Relaxed structures: ZrO2

In ZrO2, one O atom in 16 was replaced by N, F or P. All runs used one cell of 24 atoms, in which the atoms and the lattice relaxed.

P substituting for O in ZrO2 (P42/nmc), 1 in 16, spin-polarized, relaxed in PBEsol (VASP):
24
Lattice="0 7.0985 0 -7.6642 0 0 3.8321 3.5493 5.2927" pbc="T T T"
O -3.832 5.324 0.776
O 0 1.775 0.995
O -3.832 1.775 1.077
O 0 5.324 1.112
O -5.589 3.581 1.638
O -2.075 3.581 1.638
O -5.589 7.067 1.638
O -2.075 7.067 1.638
Zr -5.423 1.775 2.571
Zr -2.241 1.775 2.571
Zr -1.896 5.324 2.759
Zr 1.896 5.324 2.759
P 0 8.873 3.358
O -3.832 5.324 3.556
O 0 5.324 3.728
O -3.832 8.873 3.821
O -1.987 3.665 4.343
O 1.987 3.665 4.343
O -1.987 6.983 4.343
O 1.987 6.983 4.343
Zr -3.832 3.55 5.288
Zr 0 3.581 5.257
Zr -3.832 7.098 5.288
Zr 0 7.067 5.257
